Relaxed structures: ZrVSi2O7

In ZrVSi2O7, every V atom was replaced by Nb or Ta. Each began in the structure of ZrVSi2O7, and the atoms and the lattice relaxed within its symmetry.

ZrNbSi2O7 (C2), relaxed in PBEsol (doubtful: the cells may be in different spin or electronic states, so their differences needn't come from the stated change):
{"group": "C2", "cell": {"a": 6.622, "b": 7.931, "c": 5.017, "beta": 98.86}, "sites": [["Nb", "2a", 0, 0.3509, 0], ["O", "2b", 0, 0.7035, 0.5], ["O", "4c", 0.1202, 0.1869, 0.3101], ["O", "4c", 0.237, 0.5176, 0.2248], ["O", "4c", 0.2492, 0.8524, 0.2148], ["Si", "4c", 0.221, 0.6875, 0.4053], ["Zr", "2a", 0, 0.0164, 0]]}

ZrTaSi2O7 (C2), relaxed in PBEsol (doubtful: the cells may be in different spin or electronic states, so their differences needn't come from the stated change):
{"group": "C2", "cell": {"a": 6.635, "b": 7.852, "c": 5.025, "beta": 98.52}, "sites": [["O", "2b", 0, 0.7142, 0.5], ["O", "4c", 0.1215, 0.1857, 0.3106], ["O", "4c", 0.2298, 0.5156, 0.2248], ["O", "4c", 0.2432, 0.3538, 0.7816], ["Si", "4c", 0.2205, 0.6877, 0.4066], ["Ta", "2a", 0, 0.3479, 0], ["Zr", "2a", 0, 0.0121, 0]]}

ZrNbSi2O7 (C2), held on the lattice of ZrVSi2O7, relaxed in r2SCAN:
{"group": "C2", "cell": {"a": 6.545, "b": 8.5, "c": 4.726, "beta": 102.0}, "sites": [["Nb", "2a", 0, 0.3432, 0], ["O", "2b", 0, 0.7099, 0.5], ["O", "4c", 0.1209, 0.1837, 0.3203], ["O", "4c", 0.2236, 0.5272, 0.2068], ["O", "4c", 0.2365, 0.8434, 0.1952], ["Si", "4c", 0.2085, 0.6877, 0.3819], ["Zr", "2a", 0, 0.0226, 0]]}

ZrNbSi2O7 (C2), held on the lattice of ZrVSi2O7, relaxed in PBEsol:
{"group": "C2", "cell": {"a": 6.47, "b": 8.408, "c": 4.768, "beta": 101.72}, "sites": [["Nb", "2a", 0, 0.3432, 0], ["O", "2b", 0, 0.7134, 0.5], ["O", "4c", 0.1175, 0.1834, 0.3182], ["O", "4c", 0.2235, 0.524, 0.2088], ["O", "4c", 0.2396, 0.8462, 0.1979], ["Si", "4c", 0.212, 0.6875, 0.3834], ["Zr", "2a", 0, 0.021, 0]]}
